Ti2W2Co2CuPt (Fmmm)

This crystal was modelled from TiWCoPt (Pmmm; itself made from TiCo3 by substitution) by replacing 50% of the Pt by Cu in an ordered pattern.

How was it computed?
We optimised the atoms and lattice with plane-wave r2SCAN, keeping the symmetry. For comparison we relaxed it with the hybrid HSE06 and PBEsol.

Computing times, on virtual CPUs of a shared AMD EPYC server
Method | k-points | One run
r2SCAN | 9×9×9 | 2.1 min on 1 CPU
PBEsol | 9×9×9 | 69 s on 1 CPU
r2SCAN+rVV10 | 9×9×9 | 70 s on 1 CPU
HSE06 | 7×7×7 | 58 s on 6 CPUs
HSEsol | 7×7×7 | 55 s on 6 CPUs
One run is the wall time to compute the 8-atom cell from scratch, at fixed geometry with those k-points, plus any analysis of its bands, orbitals and charges, which differs between methods.

The properties listed below are for a state with no moment on Co. HSE06 tends to make a metal's bands too wide and its moments too large, so a GGA is often nearer to measurement. The density of states is a broadened average over interpolated bands, and can be 20% or more from the value at the Fermi level itself.

Where are the atoms?
The crystal is orthorhombic, Fmmm (No. 69), with a = 7.211 Å, b = 7.657 Å, c = 7.902 Å. Its sites are Ti 8e (1/4, 1/4, 0); Co 8d (1/4, 0, 1/4); W 8c (0, 1/4, 1/4); Cu 4a (0, 0, 0); Pt 4b (0, 0, 1/2).

What is known of its stability?
At 0 K, r2SCAN finds no imaginary vibration at the zone centre, though the machine-learned potential SevenNet-l3i5 finds it unstable, with imaginary vibration at the zone centre (down to 42i cm⁻¹). Its r2SCAN energy of mixing from TiWCoPt and TiWCoCu in the Pmmm structure is +13 meV/atom.

What does the calculation predict?
Property | r2SCAN | HSE06 | PBEsol
Formation energy (eV/atom) | −0.062 | 0.094 | −0.152
Volume per atom (Å³) | 13.63 | 13.58 | 13.42
Bulk modulus (GPa) | n/a | 234 | 239
Density of states within 0.4 eV of E_F (states/eV per atom) | 0.88 | 0.61 | 0.92

It has no band gap in r2SCAN, and the states at the Fermi level are mainly Co d, W d and Ti d. It has none in HSE06 or HSEsol either. The force field EAM has no result, as it relaxes the crystal to another structure.